Relaxed structures: Co3PdNi4

In Co3PdNi4, one Co atom in 12 (next to 6 Co, 2 Ni and 4 Pd) was replaced by Mn, Ga or Au. All runs used one cell of 32 atoms, in which the atoms and the lattice relaxed.

Co3PdNi4 (Pmm2), spin-polarized, relaxed in r2SCAN:
{"group": "Pmm2", "cell": {"a": 2.515, "b": 3.51, "c": 10.171}, "sites": [["Co", "1b", 0, 0.5, 0.0173], ["Co", "1c", 0.5, 0, 0.1334], ["Co", "1c", 0.5, 0, 0.6162], ["Ni", "1b", 0, 0.5, 0.2555], ["Ni", "1b", 0, 0.5, 0.4949], ["Ni", "1b", 0, 0.5, 0.7329], ["Ni", "1c", 0.5, 0, 0.3749], ["Pd", "1c", 0.5, 0, 0.8749]]}

Mn substituting for Co (next to 6 Co, 2 Ni and 4 Pd) in Co3PdNi4 (Pmm2), 1 in 12, spin-polarized, relaxed in r2SCAN:
{"group": "Fmm2", "cell": {"a": 7.02, "b": 10.104, "c": 20.474}, "sites": [["Co", "4a", 0, 0, 0.491], ["Co", "8c", 0, 0.244, 0.4924], ["Co", "16e", 0.2419, 0.1285, 0.4311], ["Co", "16e", 0.2499, 0.1249, 0.6921], ["Mn", "4a", 0, 0, 0.9942], ["Ni", "4a", 0, 0, 0.1348], ["Ni", "4a", 0, 0, 0.2526], ["Ni", "4a", 0, 0, 0.3707], ["Ni", "4a", 0, 0, 0.6345], ["Ni", "4a", 0, 0, 0.7522], ["Ni", "4a", 0, 0, 0.8726], ["Ni", "8c", 0, 0.2469, 0.8719], ["Ni", "8c", 0, 0.2476, 0.1345], ["Ni", "8c", 0, 0.2495, 0.7525], ["Ni", "16e", 0.2496, 0.1248, 0.812], ["Pd", "16e", 0.2478, 0.1256, 0.5635]]}

Mn substituting for Co (next to 6 Co, 2 Ni and 4 Pd) in Co3PdNi4 (Pmm2), 1 in 12, spin-polarized, relaxed in PBEsol:
{"group": "Fmm2", "cell": {"a": 6.966, "b": 10.041, "c": 20.24}, "sites": [["Co", "4a", 0, 0, 0.4906], ["Co", "8c", 0, 0.2478, 0.4917], ["Co", "16e", 0.2461, 0.1268, 0.4325], ["Co", "16e", 0.2498, 0.1249, 0.6918], ["Mn", "4a", 0, 0, 0.9951], ["Ni", "4a", 0, 0, 0.1331], ["Ni", "4a", 0, 0, 0.252], ["Ni", "4a", 0, 0, 0.3721], ["Ni", "4a", 0, 0, 0.6337], ["Ni", "4a", 0, 0, 0.752], ["Ni", "4a", 0, 0, 0.8734], ["Ni", "8c", 0, 0.2479, 0.1334], ["Ni", "8c", 0, 0.2484, 0.8728], ["Ni", "8c", 0, 0.2499, 0.752], ["Ni", "16e", 0.2497, 0.1249, 0.8125], ["Pd", "16e", 0.247, 0.1253, 0.5627]]}

Ga substituting for Co (next to 6 Co, 2 Ni and 4 Pd) in Co3PdNi4 (Pmm2), 1 in 12, spin-polarized, relaxed in r2SCAN:
{"group": "Fmm2", "cell": {"a": 7.001, "b": 10.117, "c": 20.464}, "sites": [["Co", "4a", 0, 0, 0.4929], ["Co", "8c", 0, 0.2428, 0.4902], ["Co", "16e", 0.2433, 0.1292, 0.4315], ["Co", "16e", 0.2499, 0.1251, 0.6923], ["Ga", "4a", 0, 0, 0.9948], ["Ni", "4a", 0, 0, 0.1362], ["Ni", "4a", 0, 0, 0.253], ["Ni", "4a", 0, 0, 0.3715], ["Ni", "4a", 0, 0, 0.6341], ["Ni", "4a", 0, 0, 0.7526], ["Ni", "4a", 0, 0, 0.8732], ["Ni", "8c", 0, 0.2496, 0.8711], ["Ni", "8c", 0, 0.2497, 0.7523], ["Ni", "8c", 0, 0.2499, 0.6342], ["Ni", "16e", 0.2495, 0.1247, 0.8123], ["Pd", "16e", 0.2476, 0.1255, 0.063]]}

Ga substituting for Co (next to 6 Co, 2 Ni and 4 Pd) in Co3PdNi4 (Pmm2), 1 in 12, spin-polarized, relaxed in PBEsol:
{"group": "Fmm2", "cell": {"a": 6.939, "b": 10.07, "c": 20.298}, "sites": [["Co", "4a", 0, 0, 0.4908], ["Co", "8c", 0, 0.2457, 0.4908], ["Co", "16e", 0.245, 0.1279, 0.4322], ["Co", "16e", 0.2499, 0.1251, 0.6922], ["Ga", "4a", 0, 0, 0.9949], ["Ni", "4a", 0, 0, 0.135], ["Ni", "4a", 0, 0, 0.2523], ["Ni", "4a", 0, 0, 0.372], ["Ni", "4a", 0, 0, 0.6341], ["Ni", "4a", 0, 0, 0.7522], ["Ni", "4a", 0, 0, 0.8729], ["Ni", "8c", 0, 0.2492, 0.1335], ["Ni", "8c", 0, 0.2495, 0.8725], ["Ni", "8c", 0, 0.2498, 0.7519], ["Ni", "16e", 0.2497, 0.1249, 0.8125], ["Pd", "16e", 0.2486, 0.1253, 0.5628]]}

Au substituting for Co (next to 6 Co, 2 Ni and 4 Pd) in Co3PdNi4 (Pmm2), 1 in 12, spin-polarized, relaxed in r2SCAN:
{"group": "Fmm2", "cell": {"a": 7.042, "b": 10.136, "c": 20.577}, "sites": [["Au", "4a", 0, 0, 0.9939], ["Co", "4a", 0, 0, 0.4921], ["Co", "8c", 0, 0.2432, 0.4885], ["Co", "16e", 0.2417, 0.1304, 0.4311], ["Co", "16e", 0.2498, 0.1252, 0.1927], ["Ni", "4a", 0, 0, 0.1342], ["Ni", "4a", 0, 0, 0.2519], ["Ni", "4a", 0, 0, 0.3709], ["Ni", "4a", 0, 0, 0.6373], ["Ni", "4a", 0, 0, 0.7539], ["Ni", "4a", 0, 0, 0.8693], ["Ni", "8c", 0, 0.247, 0.1353], ["Ni", "8c", 0, 0.2494, 0.7527], ["Ni", "8c", 0, 0.2496, 0.8697], ["Ni", "16e", 0.249, 0.1248, 0.3118], ["Pd", "16e", 0.2376, 0.1262, 0.5653]]}

Au substituting for Co (next to 6 Co, 2 Ni and 4 Pd) in Co3PdNi4 (Pmm2), 1 in 12, spin-polarized, relaxed in PBEsol:
{"group": "Fmm2", "cell": {"a": 6.977, "b": 10.1, "c": 20.389}, "sites": [["Au", "4a", 0, 0, 0.994], ["Co", "4a", 0, 0, 0.4898], ["Co", "8c", 0, 0.2455, 0.4903], ["Co", "16e", 0.2422, 0.13, 0.4315], ["Co", "16e", 0.2499, 0.1251, 0.6926], ["Ni", "4a", 0, 0, 0.1333], ["Ni", "4a", 0, 0, 0.2512], ["Ni", "4a", 0, 0, 0.3715], ["Ni", "4a", 0, 0, 0.6368], ["Ni", "4a", 0, 0, 0.7531], ["Ni", "4a", 0, 0, 0.8698], ["Ni", "8c", 0, 0.2462, 0.1345], ["Ni", "8c", 0, 0.2489, 0.8716], ["Ni", "8c", 0, 0.2493, 0.7521], ["Ni", "16e", 0.2486, 0.1249, 0.312], ["Pd", "16e", 0.2367, 0.1262, 0.5648]]}
